Relaxed structures: SnGe4

In SnGe4, every Sn atom was replaced by Si or Pb. Each began in the structure of SnGe4, and the atoms and the lattice relaxed within its symmetry.

SnGe4 (R3m), relaxed in r2SCAN (our DFT code):
{"group": "R3m", "cell": {"a": 4.148, "c": 50.829}, "sites": [["Ge", "3a", 0, 0, 0.0454], ["Ge", "3a", 0, 0, 0.203], ["Ge", "3a", 0, 0, 0.2516], ["Ge", "3a", 0, 0, 0.4497], ["Ge", "3a", 0, 0, 0.6001], ["Ge", "3a", 0, 0, 0.6486], ["Ge", "3a", 0, 0, 0.8544], ["Ge", "3a", 0, 0, 0.9971], ["Sn", "3a", 0, 0, 0.3979], ["Sn", "3a", 0, 0, 0.8022]]}

SnGe4 (R3m), relaxed in PBEsol (our DFT code):
{"group": "R3m", "cell": {"a": 4.142, "c": 50.805}, "sites": [["Ge", "3a", 0, 0, 0.0453], ["Ge", "3a", 0, 0, 0.203], ["Ge", "3a", 0, 0, 0.2515], ["Ge", "3a", 0, 0, 0.4497], ["Ge", "3a", 0, 0, 0.6], ["Ge", "3a", 0, 0, 0.6486], ["Ge", "3a", 0, 0, 0.8546], ["Ge", "3a", 0, 0, 0.997], ["Sn", "3a", 0, 0, 0.398], ["Sn", "3a", 0, 0, 0.8024]]}

SnGe4 (R3m), relaxed in MS2 (VASP):
{"group": "R3m", "cell": {"a": 4.147, "c": 50.867}, "sites": [["Ge", "3a", 0, 0, 0.0455], ["Ge", "3a", 0, 0, 0.203], ["Ge", "3a", 0, 0, 0.2515], ["Ge", "3a", 0, 0, 0.4497], ["Ge", "3a", 0, 0, 0.6], ["Ge", "3a", 0, 0, 0.6486], ["Ge", "3a", 0, 0, 0.8544], ["Ge", "3a", 0, 0, 0.9971], ["Sn", "3a", 0, 0, 0.398], ["Sn", "3a", 0, 0, 0.8023]]}

SiGe4 (R3m), relaxed in r2SCAN (our DFT code):
{"group": "R3m", "cell": {"a": 3.975, "c": 48.684}, "sites": [["Ge", "3a", 0, 0, 0.1513], ["Ge", "3a", 0, 0, 0.3496], ["Ge", "3a", 0, 0, 0.4], ["Ge", "3a", 0, 0, 0.55], ["Ge", "3a", 0, 0, 0.7504], ["Ge", "3a", 0, 0, 0.8008], ["Ge", "3a", 0, 0, 0.9487], ["Ge", "3a", 0, 0, 0.9992], ["Si", "3a", 0, 0, 0.2006], ["Si", "3a", 0, 0, 0.5994]]}

SiGe4 (R3m), relaxed in PBEsol (our DFT code):
{"group": "R3m", "cell": {"a": 3.974, "c": 48.659}, "sites": [["Ge", "3a", 0, 0, 0.1514], ["Ge", "3a", 0, 0, 0.3496], ["Ge", "3a", 0, 0, 0.4], ["Ge", "3a", 0, 0, 0.55], ["Ge", "3a", 0, 0, 0.7505], ["Ge", "3a", 0, 0, 0.8009], ["Ge", "3a", 0, 0, 0.9486], ["Ge", "3a", 0, 0, 0.9992], ["Si", "3a", 0, 0, 0.2006], ["Si", "3a", 0, 0, 0.5994]]}

SiGe4 (R3m), relaxed in MS2 (VASP):
{"group": "R3m", "cell": {"a": 3.983, "c": 48.792}, "sites": [["Ge", "3a", 0, 0, 0.1514], ["Ge", "3a", 0, 0, 0.3496], ["Ge", "3a", 0, 0, 0.4], ["Ge", "3a", 0, 0, 0.5499], ["Ge", "3a", 0, 0, 0.7505], ["Ge", "3a", 0, 0, 0.8009], ["Ge", "3a", 0, 0, 0.9486], ["Ge", "3a", 0, 0, 0.9991], ["Si", "3a", 0, 0, 0.2006], ["Si", "3a", 0, 0, 0.5993]]}

PbGe4 (R3m), relaxed in PBEsol (our DFT code):
{"group": "R3m", "cell": {"a": 4.18, "c": 52.004}, "sites": [["Ge", "3a", 0, 0, 0.0044], ["Ge", "3a", 0, 0, 0.1434], ["Ge", "3a", 0, 0, 0.3524], ["Ge", "3a", 0, 0, 0.4], ["Ge", "3a", 0, 0, 0.5507], ["Ge", "3a", 0, 0, 0.7479], ["Ge", "3a", 0, 0, 0.7955], ["Ge", "3a", 0, 0, 0.9572], ["Pb", "3a", 0, 0, 0.196], ["Pb", "3a", 0, 0, 0.6025]]}

PbGe4 (R3m), relaxed in MS2 (VASP):
{"group": "R3m", "cell": {"a": 4.181, "c": 52.099}, "sites": [["Ge", "3a", 0, 0, 0.0428], ["Ge", "3a", 0, 0, 0.2044], ["Ge", "3a", 0, 0, 0.252], ["Ge", "3a", 0, 0, 0.4493], ["Ge", "3a", 0, 0, 0.6], ["Ge", "3a", 0, 0, 0.6476], ["Ge", "3a", 0, 0, 0.8566], ["Ge", "3a", 0, 0, 0.9956], ["Pb", "3a", 0, 0, 0.3975], ["Pb", "3a", 0, 0, 0.804]]}

PbGe4 (R3m), held on the lattice of SnGe4, relaxed in r2SCAN (our DFT code):
{"group": "R3m", "cell": {"a": 4.148, "c": 50.83}, "sites": [["Ge", "3a", 0, 0, 0.0431], ["Ge", "3a", 0, 0, 0.2042], ["Ge", "3a", 0, 0, 0.2522], ["Ge", "3a", 0, 0, 0.4495], ["Ge", "3a", 0, 0, 0.5999], ["Ge", "3a", 0, 0, 0.6478], ["Ge", "3a", 0, 0, 0.8566], ["Ge", "3a", 0, 0, 0.9956], ["Pb", "3a", 0, 0, 0.3973], ["Pb", "3a", 0, 0, 0.8038]]}

PbGe4 (R3m), held on the lattice of SnGe4, relaxed in PBEsol (our DFT code):
{"group": "R3m", "cell": {"a": 4.142, "c": 50.805}, "sites": [["Ge", "3a", 0, 0, 0.0046], ["Ge", "3a", 0, 0, 0.1432], ["Ge", "3a", 0, 0, 0.3522], ["Ge", "3a", 0, 0, 0.4002], ["Ge", "3a", 0, 0, 0.5505], ["Ge", "3a", 0, 0, 0.7478], ["Ge", "3a", 0, 0, 0.7958], ["Ge", "3a", 0, 0, 0.9571], ["Pb", "3a", 0, 0, 0.196], ["Pb", "3a", 0, 0, 0.6026]]}

PbGe4 (R3m), held on the lattice of SnGe4, relaxed in MS2 (VASP):
{"group": "R3m", "cell": {"a": 4.147, "c": 50.867}, "sites": [["Ge", "3a", 0, 0, 0.0431], ["Ge", "3a", 0, 0, 0.2041], ["Ge", "3a", 0, 0, 0.2521], ["Ge", "3a", 0, 0, 0.4495], ["Ge", "3a", 0, 0, 0.5998], ["Ge", "3a", 0, 0, 0.6478], ["Ge", "3a", 0, 0, 0.8566], ["Ge", "3a", 0, 0, 0.9955], ["Pb", "3a", 0, 0, 0.3975], ["Pb", "3a", 0, 0, 0.8039]]}
